Relaxed structures: ErSc

Superlattices of ErSc and LuSc were built with (0001) interfaces. Each has n planes of Er and then n of Lu, and n was varied. Each stands free: its atoms and lattice relaxed, so the two kinds of layer share one in-plane lattice. The two pure crystals are given unstrained, in the same structure.

ErSc (P-6m2), spin-polarized, relaxed in PBEsol (VASP):
{"group": "P-6m2", "cell": {"a": 3.356, "c": 5.394}, "sites": [["Er", "1b", 0, 0, 0.5], ["Sc", "1e", "2/3", "1/3", 0]]}

LuSc (P-6m2), relaxed in PBEsol (VASP) (doubtful):
{"group": "P-6m2", "cell": {"a": 3.377, "c": 5.222}, "sites": [["Lu", "1b", 0, 0, 0.5], ["Sc", "1e", "2/3", "1/3", 0]]}
